Relaxed structures from a DFT study of Ti on Ge's site in GeSe (Pnma)

They can include metastable forms and reference structures, such as a clean host or a free molecule. Learned potentials proposed many of the starting structures, and made any amorphous part.

A periodic cell (Ge47Se48Ti, charge -1, net moment 3 μB), relaxed in r2SCAN+rVV10:
96
Lattice="-10.9665 0 9.0978 10.9665 0 9.0978 0 11.3908 9.0978" pbc="T T T"
Se -1.546 0.934 2.443
Ge -1.341 2.903 4.111
Se 3.827 0.952 4.406
Ge 1.355 0.949 5.01
Ge 1.333 4.764 5.028
Ge -4.152 0.932 6.308
Se 1.603 2.848 6.721
Se 1.6 6.668 6.747
Se -1.65 0.934 6.871
Se -1.651 4.757 6.887
Ge 4.096 2.86 7.271
Ge -1.408 2.843 8.575
Ge -1.365 6.679 8.576
Se 3.873 0.948 8.982
Se 3.86 4.741 8.994
Se -7.692 0.948 9.091
Se -3.92 2.832 9.125
Se -3.871 6.672 9.126
Se 7.254 2.771 9.162
Ge 1.375 0.946 9.563
Ge 1.361 4.73 9.571
Ge 1.291 8.532 9.652
Ti -10.395 0.953 9.92
Ge -4.174 0.93 10.835
Ge 6.856 4.688 10.831
Ge -4.171 4.753 10.822
Ge -4.107 8.566 10.832
Ge 6.905 0.935 10.869
Se 1.622 2.834 11.27
Se 1.61 6.589 11.295
Se -1.662 0.929 11.367
Se -9.488 2.939 11.391
Se -1.66 4.735 11.369
Se -1.632 8.517 11.445
Se 1.482 10.36 11.392
Ge -6.977 2.855 11.782
Ge 3.995 10.445 11.777
Ge 4.123 2.846 11.857
Ge 4.111 6.634 11.861
Ge -6.859 6.657 11.869
Ge -1.392 2.83 13.068
Ge -1.362 6.593 13.117
Ge -1.338 10.355 13.216
Se -7.136 4.751 13.549
Se 3.84 8.537 13.542
Se 3.861 0.949 13.555
Se -3.901 2.855 13.614
Se 3.855 4.731 13.566
Se -7.115 8.558 13.568
Se 7.111 2.846 13.708
Se -3.86 6.606 13.71
Se 7.106 6.648 13.711
Se -3.853 10.413 13.707
Ge 1.356 0.951 14.085
Ge 1.345 4.754 14.096
Ge 1.343 8.526 14.111
Ge -4.239 0.931 15.271
Ge -4.103 4.689 15.4
Ge 6.814 4.747 15.411
Ge -4.148 8.505 15.411
Ge 6.872 8.563 15.403
Se -1.719 0.932 15.762
Se 1.577 2.858 15.777
Se 1.609 6.623 15.837
Se 1.607 10.437 15.811
Se -1.591 4.657 15.984
Se -1.647 8.494 15.98
Se 9.382 8.599 15.987
Ge 4.088 6.606 16.412
Ge -6.885 6.691 16.418
Ge 4.1 10.432 16.37
Ge 4.009 2.73 16.546
Ge -6.959 10.563 16.544
Ge -1.247 2.611 17.589
Ge 9.726 10.65 17.592
Ge -1.368 6.574 17.674
Ge -1.408 10.412 17.669
Se 3.795 4.728 18.143
Se 3.863 8.547 18.091
Se -7.177 8.568 18.149
Se -3.875 6.584 18.218
Se -3.919 10.426 18.219
Se 7.26 10.489 18.265
Ge 1.298 4.756 18.739
Ge 1.365 8.559 18.669
Ge -4.172 8.499 19.912
Se 1.611 6.697 20.388
Se 1.623 10.452 20.37
Se -1.636 4.743 20.538
Se -1.662 8.52 20.465
Ge 4.124 10.444 20.956
Ge -1.362 6.662 22.213
Ge -1.391 10.421 22.167
Se -3.899 10.402 22.714
Ge 1.339 8.538 23.198
Se 1.572 10.434 24.878

A periodic cell (Ge23Se24Ti, charge +2), relaxed in r2SCAN+rVV10 with forces of up to 0.20 eV/Å left:
48
Lattice="0 -3.7969 -9.0978 0 -11.3908 0 -10.9665 0 -4.5489" pbc="T T T"
Se -9.455 -12.389 -11.766
Se -9.47 -4.65 -11.662
Se -9.304 -8.518 -11.533
Ge -7.024 -12.352 -10.892
Ge -6.864 -8.502 -10.856
Ge -7.018 -4.623 -10.797
Ge -1.356 -4.685 -9.627
Ge -1.36 -8.609 -9.469
Se -7.288 -10.437 -9.224
Se -7.188 -6.578 -9.157
Se -7.473 -2.746 -9.154
Se -3.758 -12.431 -9.02
Se -3.844 -8.615 -9.026
Se -3.769 -4.797 -9.043
Ge -9.711 -10.39 -8.518
Ge -9.653 -6.593 -8.53
Ge -9.966 -2.801 -8.33
Ge -4.116 -10.53 -7.342
Ge -4.107 -6.71 -7.347
Ge -4.085 -2.93 -7.332
Se -1.618 -10.484 -6.82
Se -9.318 -8.552 -6.777
Se -1.616 -6.684 -6.81
Se -9.269 -4.736 -6.82
Se -1.584 -2.87 -6.803
Se -9.355 -12.162 -6.68
Ge -6.727 -4.65 -6.29
Ge -6.824 -12.263 -6.238
Ge -6.784 -8.493 -6.24
Ge -1.155 -4.784 -5.163
Ge -1.224 -12.349 -5.142
Ge -1.283 -8.585 -5.123
Se -7.293 -10.404 -4.573
Se -7.053 -6.572 -4.6
Se -7.098 -2.788 -4.572
Se -3.712 -12.428 -4.546
Se -3.771 -8.584 -4.542
Se -3.61 -4.801 -4.439
Ti -9.816 -10.453 -4.288
Ge -9.564 -6.515 -4.236
Ge -9.6 -2.898 -4.165
Ge -4.182 -10.513 -2.907
Ge -4.072 -6.719 -2.805
Ge -4.051 -2.895 -2.83
Se -1.718 -10.496 -2.287
Se -1.595 -6.719 -2.109
Se -1.581 -2.861 -2.075
Ge -1.336 -8.687 -0.566

A periodic cell (Ge47Se48Ti, charge +2), relaxed in r2SCAN+rVV10:
96
Lattice="-10.9665 0 9.0978 10.9665 0 9.0978 0 11.3908 9.0978" pbc="T T T"
Se -1.702 0.967 2.315
Ge -1.406 2.854 4.012
Se 3.766 0.969 4.37
Ge 1.266 0.967 5.046
Ge 1.269 4.685 5.057
Ge -4.103 0.961 6.322
Se 1.569 2.825 6.77
Se 1.575 6.567 6.797
Se -1.613 0.969 6.858
Se -1.653 4.783 6.855
Ge 4.074 2.827 7.376
Ge -1.344 2.884 8.556
Ge -1.396 6.683 8.571
Ti -9.186 0.972 9.056
Se -6.827 0.972 9.054
Se 3.798 0.972 9.104
Se -3.845 2.869 9.147
Se 3.795 4.705 9.086
Se -3.895 6.674 9.138
Se 7.006 2.863 9.174
Ge 1.335 8.457 9.54
Ge 1.298 0.955 9.702
Ge 1.292 4.712 9.69
Ge -4.163 4.767 10.832
Ge -4.062 0.967 10.877
Ge 6.758 0.961 10.891
Se -9.403 2.703 10.911
Ge 6.802 4.77 10.879
Ge -4.168 8.546 10.871
Se 1.552 10.623 10.901
Se -1.591 0.969 11.427
Se 1.577 2.844 11.416
Se -1.669 4.773 11.433
Se 1.569 6.651 11.362
Se -1.651 8.56 11.42
Ge -6.942 2.847 11.78
Ge 4.013 10.482 11.776
Ge 4.068 2.87 12.026
Ge 4.066 6.648 11.964
Ge -6.885 6.673 11.969
Ge -1.415 2.876 13.141
Ge -1.402 6.665 13.122
Ge -1.392 10.474 13.105
Se -7.202 4.689 13.542
Se 3.769 8.636 13.536
Se -3.926 2.87 13.664
Se 7.068 2.865 13.711
Se 3.735 4.766 13.732
Se -3.903 6.664 13.724
Se 7.063 6.66 13.698
Se -7.223 8.553 13.739
Se -3.884 10.452 13.717
Se 3.798 0.972 13.751
Ge 1.276 8.636 14.153
Ge 1.231 4.859 14.3
Ge 1.327 0.962 14.373
Ge -4.22 0.966 15.35
Ge -4.164 4.744 15.398
Ge 6.823 4.759 15.406
Ge -4.137 8.562 15.421
Ge 6.794 8.58 15.372
Se 1.584 6.756 15.896
Se 1.58 10.497 15.863
Se -1.727 0.972 15.985
Se -1.658 4.733 15.997
Se -1.651 8.543 15.97
Se 9.304 8.595 15.978
Se 1.626 2.765 16.196
Se -9.343 10.541 16.196
Ge -6.852 6.539 16.443
Ge 4.125 6.788 16.445
Ge 4.207 3.015 16.485
Ge -6.76 10.309 16.493
Ge 4.086 10.506 16.483
Ge -1.493 2.854 17.72
Ge -1.395 6.649 17.689
Ge -1.336 10.451 17.659
Ge 9.479 10.478 17.705
Se 3.877 4.886 18.161
Se -7.091 8.43 18.167
Se 3.806 8.618 18.184
Se -3.893 6.651 18.251
Se -3.837 10.454 18.253
Se 7.012 10.458 18.271
Ge 1.34 4.858 18.637
Ge 1.298 8.599 18.792
Ge -4.15 8.557 19.942
Se -1.648 4.766 20.521
Se 1.583 6.665 20.462
Se -1.656 8.557 20.534
Se 1.59 10.466 20.516
Ge 4.082 10.462 21.136
Ge -1.399 6.662 22.227
Ge -1.413 10.465 22.244
Se -3.93 10.466 22.744
Ge 1.239 8.463 23.392

A periodic cell (Ge23Se24Ti, charge +2), relaxed in r2SCAN+rVV10 with forces of up to 0.10 eV/Å left:
48
Lattice="0 -3.7969 -9.0978 0 -11.3908 0 -10.9665 0 -4.5489" pbc="T T T"
Ti -10.09 -14.266 -13.204
Se -9.539 -12.38 -11.677
Se -9.538 -4.697 -11.592
Se -9.334 -8.531 -11.483
Ge -7.052 -12.357 -10.871
Ge -6.88 -8.496 -10.813
Ge -7.062 -4.622 -10.78
Ge -1.388 -8.636 -9.472
Se -7.321 -10.444 -9.199
Se -7.222 -6.568 -9.126
Se -7.482 -2.745 -9.129
Se -3.797 -12.476 -9.022
Se -3.879 -8.638 -9.024
Se -3.763 -4.814 -9.041
Ge -9.76 -10.402 -8.531
Ge -9.709 -6.603 -8.538
Ge -9.976 -2.797 -8.34
Ge -4.169 -10.56 -7.351
Ge -4.157 -6.734 -7.347
Ge -4.072 -2.967 -7.348
Se -1.514 -2.894 -6.854
Se -1.671 -10.478 -6.833
Se -9.439 -8.539 -6.812
Se -1.661 -6.721 -6.831
Se -9.363 -4.747 -6.828
Se -9.443 -12.192 -6.713
Ge -6.848 -4.661 -6.283
Ge -6.931 -12.227 -6.202
Ge -6.93 -8.541 -6.228
Ge -1.232 -12.345 -5.182
Ge -1.123 -4.841 -5.199
Ge -1.349 -8.602 -5.127
Se -3.744 -12.486 -4.608
Se -7.539 -10.4 -4.564
Se -3.848 -8.623 -4.569
Se -7.147 -6.593 -4.615
Se -7.19 -2.787 -4.565
Se -3.607 -4.83 -4.444
Ge -9.637 -6.536 -4.158
Ge -9.669 -2.921 -4.119
Ge -4.269 -10.577 -2.974
Ge -4.097 -2.917 -2.858
Ge -4.145 -6.746 -2.839
Se -1.794 -10.521 -2.338
Se -1.664 -6.758 -2.105
Se -1.614 -2.883 -2.082
Ge -1.397 -8.739 -0.603
Ge -1.379 -0.884 -0.585

A periodic cell (Ge23Se24Ti, net moment 2 μB), relaxed in r2SCAN+rVV10 with forces of up to 0.11 eV/Å left:
48
Lattice="0 -3.7969 -9.0978 0 -11.3908 0 -10.9665 0 -4.5489" pbc="T T T"
Se -9.356 -12.348 -11.603
Se -9.273 -8.505 -11.455
Se -9.398 -4.656 -11.545
Ge -6.939 -12.311 -10.875
Ge -6.831 -8.467 -10.818
Ge -6.949 -4.654 -10.815
Ge -1.294 -12.462 -9.607
Ge -1.293 -4.723 -9.598
Ge -1.278 -8.578 -9.5
Se -7.164 -10.401 -9.17
Se -7.125 -6.569 -9.12
Se -7.274 -2.77 -9.137
Se -3.754 -12.416 -9.026
Se -3.784 -8.612 -9.035
Se -3.752 -4.812 -9.044
Ge -9.604 -10.418 -8.542
Ge -9.594 -6.603 -8.527
Ge -9.719 -2.792 -8.426
Ge -4.119 -10.518 -7.357
Ge -4.116 -6.716 -7.355
Ge -4.136 -2.929 -7.343
Se -9.191 -12.208 -6.767
Se -9.251 -8.607 -6.772
Se -9.243 -4.731 -6.843
Se -1.651 -10.496 -6.737
Se -1.636 -6.681 -6.736
Se -1.659 -2.883 -6.719
Ge -6.654 -12.305 -6.254
Ge -6.706 -8.495 -6.235
Ge -6.745 -4.676 -6.24
Ge -1.288 -12.374 -5.055
Ge -1.292 -8.588 -5.057
Ge -1.22 -4.773 -5.078
Se -7.031 -10.422 -4.631
Se -7.063 -6.585 -4.564
Se -7.095 -2.795 -4.557
Se -3.77 -12.43 -4.475
Se -3.764 -8.584 -4.47
Ti -9.631 -10.386 -4.404
Se -3.688 -4.828 -4.413
Ge -9.558 -6.598 -4.057
Ge -9.595 -2.804 -4.02
Ge -4.179 -10.518 -2.822
Ge -4.06 -2.929 -2.765
Ge -4.052 -6.729 -2.741
Se -1.689 -10.5 -2.232
Se -1.569 -6.717 -2.096
Se -1.572 -2.867 -2.1

A periodic cell (Ge23Se24Ti, net moment 2 μB), relaxed in r2SCAN+rVV10 with forces of up to 0.11 eV/Å left:
48
Lattice="0 -3.7969 -9.0978 0 -11.3908 0 -10.9665 0 -4.5489" pbc="T T T"
Se -9.39 -12.379 -11.654
Se -9.294 -8.536 -11.469
Se -9.418 -4.687 -11.534
Ge -6.973 -12.328 -10.913
Ge -6.842 -8.482 -10.852
Ge -6.967 -4.668 -10.828
Ge -1.348 -12.394 -9.635
Ge -1.298 -8.53 -9.512
Se -7.181 -10.412 -9.202
Se -7.311 -2.768 -9.168
Se -7.126 -6.585 -9.143
Se -3.801 -12.368 -9.025
Se -3.797 -8.559 -9.024
Se -3.723 -4.754 -9.031
Ge -9.619 -10.402 -8.58
Ge -9.596 -6.609 -8.578
Ge -9.756 -2.792 -8.449
Ge -4.151 -10.472 -7.358
Ge -4.1 -6.661 -7.341
Ge -4.127 -2.883 -7.332
Se -9.276 -4.735 -6.878
Se -9.228 -12.193 -6.797
Se -9.283 -8.577 -6.821
Se -1.681 -10.447 -6.73
Se -1.628 -6.644 -6.742
Se -1.649 -2.831 -6.724
Ge -6.699 -12.288 -6.264
Ge -6.745 -8.503 -6.264
Ge -6.781 -4.654 -6.265
Ge -1.322 -12.322 -5.052
Ge -1.193 -4.731 -5.091
Ge -1.343 -8.548 -5.04
Se -7.12 -10.419 -4.645
Se -7.097 -6.58 -4.605
Se -7.144 -2.784 -4.572
Se -3.814 -12.39 -4.495
Se -3.827 -8.532 -4.498
Ti -9.731 -10.472 -4.406
Se -3.683 -4.763 -4.433
Ge -9.584 -6.609 -4.095
Ge -9.64 -2.826 -4.013
Ge -4.261 -10.468 -2.853
Ge -4.098 -6.659 -2.775
Ge -4.074 -2.88 -2.775
Se -1.76 -10.428 -2.271
Se -1.622 -6.651 -2.126
Se -1.577 -2.802 -2.106
Ge -1.294 -0.83 -0.554

A periodic cell (Ge47Se48Ti, net moment 2 μB), relaxed in r2SCAN+rVV10:
96
Lattice="-10.9665 0 9.0978 10.9665 0 9.0978 0 11.3908 9.0978" pbc="T T T"
Se -1.635 0.948 2.325
Ge -1.348 2.855 4.01
Se 3.814 0.951 4.414
Ge 1.333 0.949 5.026
Ge 1.317 4.743 5.053
Ge -4.142 0.946 6.276
Se 1.581 2.836 6.751
Se 1.585 6.62 6.801
Se -1.645 0.947 6.854
Se -1.63 4.761 6.858
Ge 4.077 2.845 7.331
Ge -1.377 2.851 8.554
Ge -1.363 6.651 8.583
Se 3.846 0.948 9.043
Se -7.102 0.956 9.067
Se -3.887 2.854 9.124
Se 3.835 4.728 9.05
Se -3.882 6.661 9.112
Se 7.124 2.828 9.153
Ti -9.721 0.966 9.282
Ge 1.345 0.946 9.631
Ge 1.332 4.728 9.647
Ge 1.329 8.526 9.646
Ge -4.16 0.948 10.83
Ge 6.821 4.741 10.84
Ge -4.165 4.759 10.819
Ge -4.142 8.543 10.833
Ge 6.832 0.945 10.871
Se -9.458 2.803 11.211
Se 1.513 10.498 11.192
Se 1.594 2.833 11.349
Se -1.643 0.947 11.386
Se -1.654 4.748 11.388
Se 1.586 6.611 11.358
Se -1.639 8.539 11.398
Ge -6.976 2.852 11.794
Ge 3.995 10.447 11.791
Ge 4.093 2.854 11.944
Ge 4.08 6.618 11.94
Ge -6.895 6.669 11.937
Ge -1.399 2.842 13.094
Ge -1.376 6.636 13.093
Ge -1.348 10.43 13.108
Se 3.848 0.946 13.64
Se -3.914 2.865 13.631
Se -7.158 4.729 13.57
Se 3.816 8.566 13.566
Se 7.097 2.854 13.682
Se 3.802 4.723 13.675
Se -3.876 6.629 13.695
Se 7.089 6.651 13.693
Se -7.171 8.562 13.672
Se -3.868 10.43 13.681
Ge 1.323 8.549 14.143
Ge 1.355 0.947 14.228
Ge 1.294 4.726 14.279
Ge -4.253 0.95 15.293
Ge -4.132 4.721 15.387
Ge 6.831 4.745 15.396
Ge -4.139 8.537 15.393
Ge 6.833 8.56 15.382
Se 1.582 10.451 15.849
Se -1.737 0.948 15.868
Se 1.589 6.671 15.893
Se 1.645 2.754 16.012
Se -1.606 4.702 15.985
Se -1.635 8.524 15.964
Se 9.358 8.584 15.981
Ge -6.869 6.634 16.449
Ge 4.099 6.654 16.447
Ge 4.079 10.445 16.426
Ge 4.199 2.85 16.509
Ge -6.775 10.448 16.506
Ge -1.376 2.765 17.611
Ge 9.582 10.516 17.616
Ge -1.376 6.634 17.69
Ge -1.381 10.436 17.657
Se 3.84 8.558 18.147
Se 3.843 4.781 18.173
Se -3.893 6.624 18.214
Se -7.117 8.511 18.172
Se -3.89 10.434 18.221
Se 7.114 10.454 18.244
Ge 1.32 4.763 18.748
Ge 1.337 8.559 18.736
Ge -4.173 8.53 19.917
Se 1.592 10.448 20.443
Se -1.642 4.752 20.503
Se 1.58 6.68 20.452
Se -1.659 8.542 20.482
Ge 4.088 10.43 21.039
Ge -1.375 6.659 22.193
Ge -1.402 10.445 22.192
Se -3.918 10.425 22.729
Ge 1.288 8.556 23.377
Se 1.642 10.531 25.114

A periodic cell (Ge23Se24Ti, charge -1, net moment 3 μB), relaxed in r2SCAN+rVV10 with forces of up to 0.16 eV/Å left:
48
Lattice="0 -3.7969 -9.0978 0 -11.3908 0 -10.9665 0 -4.5489" pbc="T T T"
Se -9.365 -12.345 -11.561
Se -9.29 -8.534 -11.461
Se -9.421 -4.71 -11.516
Ge -6.914 -12.317 -10.91
Ge -6.834 -8.483 -10.852
Ge -6.936 -4.705 -10.872
Ge -1.273 -8.549 -9.624
Se -7.145 -10.408 -9.186
Se -7.222 -2.801 -9.203
Se -3.769 -8.579 -9.076
Se -7.112 -6.593 -9.148
Se -3.744 -4.774 -9.061
Se -3.79 -12.396 -9.035
Ge -9.597 -10.435 -8.587
Ge -9.593 -6.628 -8.594
Ge -9.676 -2.799 -8.53
Ge -4.146 -10.485 -7.397
Ge -4.116 -6.681 -7.393
Ge -4.157 -2.898 -7.363
Se -9.27 -4.736 -6.922
Se -9.205 -12.255 -6.846
Se -9.274 -8.601 -6.83
Se -1.683 -10.471 -6.742
Se -1.646 -6.668 -6.745
Se -1.66 -2.86 -6.749
Ge -6.677 -12.312 -6.278
Ge -6.74 -8.507 -6.284
Ge -6.786 -4.677 -6.273
Ge -1.344 -12.348 -5.061
Ge -1.249 -4.76 -5.074
Ge -1.357 -8.57 -5.048
Se -7.164 -10.424 -4.688
Se -7.113 -6.59 -4.61
Se -7.163 -2.805 -4.587
Se -3.841 -12.401 -4.531
Se -3.842 -8.561 -4.519
Se -3.746 -4.799 -4.48
Ti -9.73 -10.429 -4.273
Ge -9.597 -6.645 -4.047
Ge -9.657 -2.824 -4.01
Ge -4.238 -10.487 -2.848
Ge -4.082 -6.694 -2.794
Ge -4.078 -2.908 -2.808
Se -1.742 -10.46 -2.269
Se -1.598 -6.683 -2.205
Se -1.585 -2.846 -2.206
Ge -1.278 -8.642 -0.54
Ge -1.246 -0.865 -0.542

A periodic cell (Ge23Se24Ti, charge -1, net moment 3 μB), relaxed in r2SCAN+rVV10:
48
Lattice="0 -3.7969 -9.0978 0 -11.3908 0 -10.9665 0 -4.5489" pbc="T T T"
Se -9.336 -12.532 -11.715
Se -9.351 -4.817 -11.558
Se -9.247 -8.658 -11.495
Ge -6.913 -12.444 -11.002
Ge -6.791 -8.583 -10.914
Ge -6.882 -4.78 -10.89
Ge -1.2 -8.553 -9.581
Se -7.084 -10.525 -9.271
Se -7.045 -6.688 -9.19
Se -7.192 -2.872 -9.231
Se -3.726 -12.41 -9.05
Se -3.708 -8.58 -9.094
Se -3.645 -4.776 -9.081
Ge -9.513 -10.513 -8.63
Ge -9.513 -6.715 -8.62
Ge -9.63 -2.857 -8.504
Ge -4.119 -10.503 -7.428
Ge -4.066 -6.68 -7.42
Ge -4.141 -2.913 -7.381
Se -9.177 -8.691 -6.871
Se -9.193 -4.815 -6.937
Se -9.078 -12.287 -6.834
Se -1.666 -10.49 -6.724
Se -1.611 -6.663 -6.736
Se -1.667 -2.87 -6.713
Ge -6.525 -12.369 -6.287
Ge -6.627 -8.583 -6.312
Ge -6.708 -4.755 -6.295
Ge -1.221 -4.76 -5.055
Ge -1.306 -12.369 -5.047
Ge -1.331 -8.583 -5.041
Se -7.033 -10.484 -4.697
Se -7.049 -6.68 -4.64
Se -7.063 -2.884 -4.615
Se -3.784 -12.405 -4.473
Ti -9.612 -10.711 -4.487
Se -3.808 -8.545 -4.509
Se -3.687 -4.77 -4.422
Ge -9.541 -6.754 -4.108
Ge -9.562 -2.913 -4.052
Ge -4.192 -10.472 -2.828
Ge -4.03 -6.681 -2.765
Ge -3.985 -2.887 -2.726
Se -1.672 -10.412 -2.313
Se -1.534 -6.662 -2.208
Se -1.462 -2.802 -2.138
Ge -1.154 -0.787 -0.589
Ge -1.21 -8.614 -0.542

A periodic cell (Ge23Se24Ti, charge +1, net moment 1 μB), relaxed in r2SCAN+rVV10 with forces of up to 0.13 eV/Å left:
48
Lattice="0 -3.7969 -9.0978 0 -11.3908 0 -10.9665 0 -4.5489" pbc="T T T"
Ge -9.69 -6.658 -13.102
Ti -10.113 -14.171 -13.005
Se -9.406 -12.241 -11.501
Se -9.281 -8.509 -11.43
Se -9.446 -4.748 -11.447
Ge -6.929 -12.294 -10.879
Ge -6.938 -4.673 -10.868
Ge -6.794 -8.479 -10.841
Ge -1.315 -8.576 -9.502
Se -7.151 -10.4 -9.177
Se -7.21 -2.784 -9.189
Se -7.087 -6.583 -9.139
Se -3.732 -12.43 -9.011
Se -3.809 -8.594 -9.016
Se -3.679 -4.779 -9.046
Ge -9.617 -10.398 -8.615
Ge -9.572 -6.605 -8.613
Ge -9.672 -2.827 -8.57
Ge -4.107 -6.682 -7.355
Ge -4.125 -10.51 -7.332
Ge -3.989 -2.934 -7.342
Se -9.33 -12.296 -6.916
Se -9.348 -8.525 -6.882
Se -9.275 -4.723 -6.92
Se -1.643 -10.447 -6.763
Se -1.635 -6.702 -6.767
Se -1.454 -2.865 -6.795
Ge -6.814 -4.663 -6.278
Ge -6.898 -12.248 -6.192
Ge -6.897 -8.544 -6.18
Ge -1.216 -12.309 -5.1
Ge -1.09 -4.828 -5.128
Ge -1.353 -8.569 -5.042
Se -3.731 -12.442 -4.575
Se -7.57 -10.422 -4.554
Se -7.148 -6.57 -4.595
Se -7.211 -2.796 -4.58
Se -3.852 -8.57 -4.536
Se -3.609 -4.792 -4.442
Ge -9.626 -6.541 -4.058
Ge -4.193 -10.534 -2.92
Ge -4.116 -6.688 -2.811
Ge -4.042 -2.894 -2.821
Se -1.72 -10.479 -2.326
Se -1.631 -6.706 -2.108
Se -1.563 -2.851 -2.123
Ge -1.329 -8.676 -0.598
Ge -1.265 -0.881 -0.604

A periodic cell (Ge23Se24Ti, charge +1, net moment 1 μB), relaxed in r2SCAN+rVV10:
48
Lattice="0 -3.7969 -9.0978 0 -11.3908 0 -10.9665 0 -4.5489" pbc="T T T"
Ti -10.099 -14.148 -13.072
Se -9.414 -12.248 -11.533
Se -9.447 -4.7 -11.487
Se -9.264 -8.481 -11.438
Ge -6.938 -12.285 -10.873
Ge -6.797 -8.451 -10.805
Ge -6.961 -4.624 -10.826
Ge -1.321 -8.566 -9.512
Se -7.19 -10.387 -9.167
Se -7.116 -6.543 -9.114
Se -7.253 -2.735 -9.146
Se -3.747 -12.425 -9.027
Se -3.815 -8.587 -9.021
Se -3.698 -4.769 -9.042
Ge -9.645 -10.373 -8.571
Ge -9.603 -6.574 -8.577
Ge -9.708 -2.78 -8.506
Ge -4.13 -10.506 -7.351
Ge -4.014 -2.917 -7.357
Ge -4.124 -6.686 -7.349
Se -9.288 -4.694 -6.89
Se -9.348 -12.237 -6.849
Se -1.64 -10.432 -6.794
Se -9.381 -8.512 -6.836
Se -1.631 -6.684 -6.81
Se -1.453 -2.852 -6.823
Ge -6.808 -4.641 -6.275
Ge -6.88 -12.203 -6.196
Ge -6.893 -8.516 -6.205
Ge -1.102 -4.82 -5.162
Ge -1.217 -12.299 -5.133
Ge -1.322 -8.557 -5.093
Se -3.735 -12.438 -4.592
Se -7.545 -10.383 -4.568
Se -3.825 -8.576 -4.559
Se -7.13 -6.555 -4.602
Se -7.161 -2.762 -4.572
Se -3.598 -4.784 -4.458
Ge -9.611 -6.526 -4.061
Ge -9.632 -2.831 -4.034
Ge -4.216 -10.529 -2.947
Ge -4.117 -6.695 -2.844
Ge -4.067 -2.885 -2.837
Se -1.746 -10.467 -2.334
Se -1.629 -6.707 -2.117
Se -1.577 -2.842 -2.127
Ge -1.339 -8.675 -0.601
Ge -1.297 -0.861 -0.601

A periodic cell (Ge47Se48Ti, charge +1, net moment 1 μB), relaxed in r2SCAN+rVV10:
96
Lattice="-10.9665 0 9.0978 10.9665 0 9.0978 0 11.3908 9.0978" pbc="T T T"
Se -1.467 0.943 2.288
Ge -1.302 2.914 4.001
Se 3.815 0.961 4.429
Ge 1.323 0.961 5.064
Ge 1.341 4.76 5.063
Ge -4.117 0.936 6.236
Se -1.624 0.939 6.828
Se 1.599 2.85 6.764
Se -1.62 4.743 6.832
Se 1.603 6.644 6.777
Ge 4.102 2.858 7.316
Ge -1.393 2.835 8.538
Ge -1.359 6.632 8.561
Se 3.887 0.959 9.029
Se 3.868 4.745 9.029
Se -7.533 0.96 9.135
Se -3.913 2.825 9.099
Se 7.197 2.812 9.127
Se -3.875 6.642 9.088
Ge 1.382 0.958 9.605
Ge 1.36 4.726 9.61
Ge 1.317 8.475 9.605
Ti -10.096 0.967 9.774
Ge -4.128 0.935 10.821
Ge 6.943 0.934 10.818
Ge -4.162 4.735 10.791
Ge 6.84 4.739 10.811
Ge -4.126 8.524 10.811
Se 1.613 2.845 11.321
Se -9.457 2.921 11.272
Se -1.646 4.726 11.349
Se 1.602 6.61 11.328
Se 1.506 10.395 11.277
Se -1.627 0.937 11.361
Se -1.623 8.5 11.376
Ge -6.934 2.861 11.83
Ge 4.031 10.467 11.813
Ge 4.109 2.856 11.917
Ge 4.107 6.635 11.912
Ge -6.858 6.69 11.919
Ge -1.382 2.836 13.06
Ge -1.344 6.595 13.07
Ge -1.293 10.36 13.098
Se 3.86 0.961 13.626
Se 7.147 2.83 13.621
Se -3.9 2.857 13.608
Se 3.835 4.734 13.636
Se -7.127 4.752 13.575
Se -7.126 8.582 13.644
Se 3.838 8.571 13.561
Se -3.816 10.435 13.618
Se -3.848 6.613 13.685
Se 7.104 6.647 13.678
Ge 1.351 0.958 14.161
Ge 1.317 4.758 14.185
Ge 1.341 8.552 14.159
Ge -4.256 0.94 15.264
Ge -4.115 8.541 15.348
Ge -4.117 4.702 15.374
Ge 6.846 4.721 15.351
Ge 6.837 8.552 15.369
Se -1.723 0.936 15.81
Se 1.562 2.837 15.9
Se 1.607 6.663 15.87
Se -1.623 8.521 15.943
Se 1.601 10.46 15.861
Se -1.573 4.682 15.982
Se 9.382 8.578 15.964
Ge -6.856 6.658 16.428
Ge 4.114 6.657 16.424
Ge 4.105 10.456 16.41
Ge -6.928 10.513 16.547
Ge 4.048 2.801 16.553
Ge -1.337 2.722 17.547
Ge 9.619 10.523 17.548
Ge -1.39 10.434 17.641
Ge -1.356 6.637 17.674
Se 3.873 8.566 18.123
Se 3.832 4.78 18.16
Se -3.875 6.619 18.182
Se -7.138 8.538 18.16
Se -3.911 10.437 18.197
Se 7.181 10.449 18.22
Ge 1.325 4.85 18.705
Ge 1.369 8.587 18.712
Ge -4.164 8.524 19.888
Se 1.604 6.707 20.43
Se 1.617 10.465 20.423
Se -1.627 4.776 20.476
Se -1.651 8.539 20.45
Ge 4.113 10.459 21.019
Ge -1.356 6.673 22.175
Ge -1.386 10.428 22.16
Se -3.905 10.413 22.709
Ge 1.321 8.546 23.281
Se 1.557 10.467 24.995
